Relaxed structures: Ti5C2N3

In Ti5C2N3, a fraction x of the C atoms was replaced by Si. Every composition used one cell of 10 atoms with 2 of these sites, and the atoms and the lattice relaxed.

Ti5C2N3 (Immm), relaxed in PBEsol (our DFT code):
{"group": "Immm", "cell": {"a": 2.998, "b": 4.238, "c": 14.994}, "sites": [["C", "4j", 0, 0.5, 0.1994], ["N", "2d", 0, 0.5, 0], ["N", "4j", 0, 0.5, 0.402], ["Ti", "2a", 0, 0, 0], ["Ti", "4i", 0, 0, 0.2001], ["Ti", "4i", 0, 0, 0.399]]}

Ti5C2N3 (Immm), relaxed in BEEF-vdW (VASP):
{"group": "Immm", "cell": {"a": 3.032, "b": 4.285, "c": 15.168}, "sites": [["C", "4j", 0, 0.5, 0.1993], ["N", "2d", 0, 0.5, 0], ["N", "4j", 0, 0.5, 0.4022], ["Ti", "2a", 0, 0, 0], ["Ti", "4i", 0, 0, 0.2006], ["Ti", "4i", 0, 0, 0.3983]]}

Ti5SiCN3 (Imm2), relaxed in BEEF-vdW (VASP):
{"group": "Imm2", "cell": {"a": 3.044, "b": 4.542, "c": 16.014}, "sites": [["C", "2b", 0, 0.5, 0.197], ["N", "2b", 0, 0.5, 0.0061], ["N", "2b", 0, 0.5, 0.4071], ["N", "2b", 0, 0.5, 0.5926], ["Si", "2b", 0, 0.5, 0.8], ["Ti", "2a", 0, 0, 0.1794], ["Ti", "2a", 0, 0, 0.4202], ["Ti", "2a", 0, 0, 0.6028], ["Ti", "2a", 0, 0, 0.7969], ["Ti", "2a", 0, 0, 0.9979]]}

Ti5SiCN3 (Imm2), relaxed in r2SCAN (our DFT code):
{"group": "Imm2", "cell": {"a": 3.033, "b": 4.521, "c": 15.945}, "sites": [["C", "2b", 0, 0.5, 0.1965], ["N", "2b", 0, 0.5, 0.0058], ["N", "2b", 0, 0.5, 0.408], ["N", "2b", 0, 0.5, 0.5927], ["Si", "2b", 0, 0.5, 0.8001], ["Ti", "2a", 0, 0, 0.1796], ["Ti", "2a", 0, 0, 0.42], ["Ti", "2a", 0, 0, 0.6024], ["Ti", "2a", 0, 0, 0.7968], ["Ti", "2a", 0, 0, 0.9981]]}

Ti5SiCN3 (Imm2), relaxed in HSE06 (our DFT code):
{"group": "Imm2", "cell": {"a": 3.012, "b": 4.507, "c": 15.834}, "sites": [["C", "2b", 0, 0.5, 0.197], ["N", "2b", 0, 0.5, 0.006], ["N", "2b", 0, 0.5, 0.4075], ["N", "2b", 0, 0.5, 0.5924], ["Si", "2b", 0, 0.5, 0.8001], ["Ti", "2a", 0, 0, 0.1795], ["Ti", "2a", 0, 0, 0.4202], ["Ti", "2a", 0, 0, 0.6022], ["Ti", "2a", 0, 0, 0.7968], ["Ti", "2a", 0, 0, 0.9983]]}

Ti5Si2N3 (Immm), unstable to distortion according to a learned potential, relaxed in BEEF-vdW (VASP):
{"group": "Immm", "cell": {"a": 2.958, "b": 4.652, "c": 17.831}, "sites": [["N", "2d", 0, 0.5, 0], ["N", "4j", 0, 0.5, 0.4174], ["Si", "4j", 0, 0.5, 0.2135], ["Ti", "2a", 0, 0, 0], ["Ti", "4i", 0, 0, 0.1573], ["Ti", "4i", 0, 0, 0.4178]]}

Ti5Si2N3 (Immm), unstable to distortion according to a learned potential, relaxed in r2SCAN (our DFT code):
{"group": "Immm", "cell": {"a": 2.944, "b": 4.652, "c": 17.743}, "sites": [["N", "2d", 0, 0.5, 0], ["N", "4j", 0, 0.5, 0.4175], ["Si", "4j", 0, 0.5, 0.2121], ["Ti", "2a", 0, 0, 0], ["Ti", "4i", 0, 0, 0.1572], ["Ti", "4i", 0, 0, 0.4182]]}

Ti5Si2N3 (Immm), unstable to distortion according to a learned potential, relaxed in HSE06 (our DFT code):
{"group": "Immm", "cell": {"a": 2.928, "b": 4.661, "c": 17.609}, "sites": [["N", "2d", 0, 0.5, 0], ["N", "4j", 0, 0.5, 0.4174], ["Si", "4j", 0, 0.5, 0.212], ["Ti", "2a", 0, 0, 0], ["Ti", "4i", 0, 0, 0.1568], ["Ti", "4i", 0, 0, 0.4186]]}
